Relaxed structures: NbW3Se8

A uniaxial stress strained NbW3Se8 along [100]. Positive strain is tensile. Indices refer to the conventional cell of the ordered crystal (Pmm2). On the hexagonal axes of the simpler crystal in which Nb and W aren't told apart, [100] is of the type <11-20>. The atoms and the rest of the lattice relaxed, so that the only stress is the imposed one.

NbW3Se8 (Pmm2), -1% uniaxial strain along [100], relaxed in r2SCAN+D3(BJ) (VASP):
{"group": "Pmm2", "cell": {"a": 3.306, "b": 12.957, "c": 5.799}, "sites": [["Nb", "1d", 0.5, 0.5, 0.3236], ["Se", "2g", 0, 0.1278, 0.8342], ["Se", "2g", 0, 0.3676, 0.1625], ["Se", "2h", 0.5, 0.1277, 0.3342], ["Se", "2h", 0.5, 0.3734, 0.669], ["W", "1a", 0, 0, 0.1667], ["W", "1b", 0, 0.5, 0.843], ["W", "1c", 0.5, 0, 0.6669]]}

NbW3Se8 (Pmm2), -1% uniaxial strain along [100], relaxed in PBE+D3(BJ) (VASP):
{"group": "Pmm2", "cell": {"a": 3.284, "b": 12.673, "c": 5.758}, "sites": [["Nb", "1d", 0.5, 0.5, 0.3259], ["Se", "2g", 0, 0.1323, 0.8342], ["Se", "2g", 0, 0.3636, 0.1628], ["Se", "2h", 0.5, 0.1323, 0.3342], ["Se", "2h", 0.5, 0.3685, 0.6688], ["W", "1a", 0, 0, 0.1666], ["W", "1b", 0, 0.5, 0.8407], ["W", "1c", 0.5, 0, 0.6668]]}

NbW3Se8 (Pmm2), -2% uniaxial strain along [100], relaxed in r2SCAN+D3(BJ) (VASP):
{"group": "Pmm2", "cell": {"a": 3.272, "b": 12.977, "c": 5.811}, "sites": [["Nb", "1d", 0.5, 0.5, 0.3235], ["Se", "2g", 0, 0.1279, 0.835], ["Se", "2g", 0, 0.3673, 0.1617], ["Se", "2h", 0.5, 0.1278, 0.3351], ["Se", "2h", 0.5, 0.3733, 0.6681], ["W", "1a", 0, 0, 0.1668], ["W", "1b", 0, 0.5, 0.843], ["W", "1c", 0.5, 0, 0.667]]}

NbW3Se8 (Pmm2), -2% uniaxial strain along [100], relaxed in PBE+D3(BJ) (VASP):
{"group": "Pmm2", "cell": {"a": 3.251, "b": 12.691, "c": 5.77}, "sites": [["Nb", "1d", 0.5, 0.5, 0.326], ["Se", "2g", 0, 0.1325, 0.8352], ["Se", "2g", 0, 0.3635, 0.1617], ["Se", "2h", 0.5, 0.1325, 0.3353], ["Se", "2h", 0.5, 0.3683, 0.6677], ["W", "1a", 0, 0, 0.1668], ["W", "1b", 0, 0.5, 0.8402], ["W", "1c", 0.5, 0, 0.667]]}

NbW3Se8 (Pmm2), -3% uniaxial strain along [100], relaxed in r2SCAN+D3(BJ) (VASP):
{"group": "Pmm2", "cell": {"a": 3.239, "b": 12.995, "c": 5.823}, "sites": [["Nb", "1d", 0.5, 0.5, 0.3239], ["Se", "2g", 0, 0.1281, 0.8358], ["Se", "2g", 0, 0.3673, 0.1608], ["Se", "2h", 0.5, 0.128, 0.3359], ["Se", "2h", 0.5, 0.373, 0.6673], ["W", "1a", 0, 0, 0.1669], ["W", "1b", 0, 0.5, 0.8425], ["W", "1c", 0.5, 0, 0.667]]}

NbW3Se8 (Pmm2), -3% uniaxial strain along [100], relaxed in PBE+D3(BJ) (VASP):
{"group": "Pmm2", "cell": {"a": 3.218, "b": 12.71, "c": 5.78}, "sites": [["Nb", "1d", 0.5, 0.5, 0.3265], ["Se", "2g", 0, 0.1327, 0.836], ["Se", "2g", 0, 0.3633, 0.1609], ["Se", "2h", 0.5, 0.1327, 0.3361], ["Se", "2h", 0.5, 0.368, 0.6669], ["W", "1a", 0, 0, 0.1669], ["W", "1b", 0, 0.5, 0.8397], ["W", "1c", 0.5, 0, 0.667]]}

NbW3Se8 (Pmm2), -3% uniaxial strain along [100], other dimensions held, relaxed in r2SCAN+D3(BJ) (VASP):
{"group": "Pmm2", "cell": {"a": 3.239, "b": 12.937, "c": 5.786}, "sites": [["Nb", "1d", 0.5, 0.5, 0.3237], ["Se", "2g", 0, 0.1289, 0.8354], ["Se", "2g", 0, 0.3664, 0.1613], ["Se", "2h", 0.5, 0.1288, 0.3355], ["Se", "2h", 0.5, 0.3723, 0.6676], ["W", "1a", 0, 0, 0.1668], ["W", "1b", 0, 0.5, 0.8427], ["W", "1c", 0.5, 0, 0.667]]}

NbW3Se8 (Pmm2), -3% uniaxial strain along [100], other dimensions held, relaxed in PBE+D3(BJ) (VASP):
{"group": "Pmm2", "cell": {"a": 3.218, "b": 12.656, "c": 5.747}, "sites": [["Nb", "1d", 0.5, 0.5, 0.3264], ["Se", "2g", 0, 0.1335, 0.8357], ["Se", "2g", 0, 0.3626, 0.1614], ["Se", "2h", 0.5, 0.1335, 0.3357], ["Se", "2h", 0.5, 0.3673, 0.6672], ["W", "1a", 0, 0, 0.1669], ["W", "1b", 0, 0.5, 0.8398], ["W", "1c", 0.5, 0, 0.667]]}
